Relaxed structures: CdGeN2

In CdGeN2, one Cd atom in 10 was replaced by Zn or Ga. All runs used one cell of 40 atoms, in which the atoms and the lattice relaxed.

CdGeN2 (I-42d), relaxed in r2SCAN:
{"group": "I-42d", "cell": {"a": 4.92, "c": 8.624}, "sites": [["Cd", "4a", 0, 0, 0], ["Ge", "4b", 0, 0, 0.5], ["N", "8d", 0.1814, 0.75, 0.625]]}

CdGeN2 (I-42d), relaxed in PBE0-1/3:
{"group": "I-42d", "cell": {"a": 4.886, "c": 8.613}, "sites": [["Cd", "4a", 0, 0, 0], ["Ge", "4b", 0, 0, 0.5], ["N", "8d", 0.1813, 0.75, 0.625]]}

Zn substituting for Cd in CdGeN2 (I-42d), 1 in 10, relaxed in r2SCAN:
{"group": "I-4", "cell": {"a": 10.911, "c": 8.655}, "sites": [["Cd", "2b", 0, 0, 0.5], ["Cd", "8g", 0.098, 0.1995, 0.2512], ["Cd", "8g", 0.0997, 0.6986, 0.9967], ["Ge", "2a", 0, 0, 0], ["Ge", "2c", 0, 0.5, 0.25], ["Ge", "8g", 0.1, 0.2025, 0.7491], ["Ge", "8g", 0.1007, 0.6976, 0.5026], ["N", "8g", 0.0223, 0.8638, 0.8736], ["N", "8g", 0.0324, 0.3326, 0.6345], ["N", "8g", 0.0631, 0.3765, 0.1256], ["N", "8g", 0.0801, 0.8362, 0.3789], ["N", "8g", 0.2237, 0.2621, 0.8753], ["Zn", "2d", 0, 0.5, 0.75]]}

Zn substituting for Cd in CdGeN2 (I-42d), 1 in 10, relaxed in PBEsol:
{"group": "I-4", "cell": {"a": 10.84, "c": 8.722}, "sites": [["Cd", "2b", 0, 0, 0.5], ["Cd", "8g", 0.098, 0.1994, 0.2511], ["Cd", "8g", 0.0999, 0.6986, 0.9969], ["Ge", "2a", 0, 0, 0], ["Ge", "2c", 0, 0.5, 0.25], ["Ge", "8g", 0.1001, 0.2026, 0.7492], ["Ge", "8g", 0.1005, 0.6977, 0.5025], ["N", "8g", 0.0237, 0.863, 0.8737], ["N", "8g", 0.0332, 0.3341, 0.6343], ["N", "8g", 0.0623, 0.3751, 0.1255], ["N", "8g", 0.0787, 0.8369, 0.3785], ["N", "8g", 0.2252, 0.2616, 0.8754], ["Zn", "2d", 0, 0.5, 0.75]]}

Zn substituting for Cd in CdGeN2 (I-42d), 1 in 10, relaxed in PBE0-1/3:
{"group": "I-4", "cell": {"a": 10.843, "c": 8.636}, "sites": [["Cd", "2b", 0, 0, 0.5], ["Cd", "8g", 0.0981, 0.1996, 0.2511], ["Cd", "8g", 0.0996, 0.6987, 0.9968], ["Ge", "2a", 0, 0, 0], ["Ge", "2c", 0, 0.5, 0.25], ["Ge", "8g", 0.1, 0.2022, 0.7492], ["Ge", "8g", 0.1006, 0.6978, 0.5025], ["N", "8g", 0.0224, 0.8639, 0.8736], ["N", "8g", 0.0328, 0.3318, 0.6337], ["N", "8g", 0.0631, 0.3766, 0.1254], ["N", "8g", 0.0799, 0.8362, 0.3786], ["N", "8g", 0.2237, 0.2622, 0.8753], ["Zn", "2d", 0, 0.5, 0.75]]}

Ga substituting for Cd in CdGeN2 (I-42d), 1 in 10, relaxed in r2SCAN:
{"group": "I-4", "cell": {"a": 10.879, "c": 8.764}, "sites": [["Cd", "2d", 0, 0.5, 0.75], ["Cd", "8g", 0.0965, 0.6982, 0.5026], ["Cd", "8g", 0.1003, 0.2006, 0.2495], ["Ga", "2a", 0, 0, 0], ["Ge", "2b", 0, 0, 0.5], ["Ge", "2c", 0, 0.5, 0.25], ["Ge", "8g", 0.1001, 0.7037, 0.9998], ["Ge", "8g", 0.1025, 0.1964, 0.751], ["N", "8g", 0.022, 0.3636, 0.1231], ["N", "8g", 0.0305, 0.8393, 0.8873], ["N", "8g", 0.0624, 0.8757, 0.3766], ["N", "8g", 0.0828, 0.3367, 0.6308], ["N", "8g", 0.2239, 0.7628, 0.1247]]}

Ga substituting for Cd in CdGeN2 (I-42d), 1 in 10, relaxed in PBEsol:
{"group": "I-4", "cell": {"a": 10.815, "c": 8.82}, "sites": [["Cd", "2d", 0, 0.5, 0.75], ["Cd", "8g", 0.0966, 0.6982, 0.5023], ["Cd", "8g", 0.1003, 0.2004, 0.2493], ["Ga", "2a", 0, 0, 0], ["Ge", "2b", 0, 0, 0.5], ["Ge", "2c", 0, 0.5, 0.25], ["Ge", "8g", 0.1003, 0.7035, 0], ["Ge", "8g", 0.1023, 0.1966, 0.7508], ["N", "8g", 0.0234, 0.3628, 0.1233], ["N", "8g", 0.0314, 0.84, 0.8869], ["N", "8g", 0.0616, 0.8744, 0.3765], ["N", "8g", 0.0811, 0.3373, 0.6301], ["N", "8g", 0.2256, 0.7622, 0.1249]]}
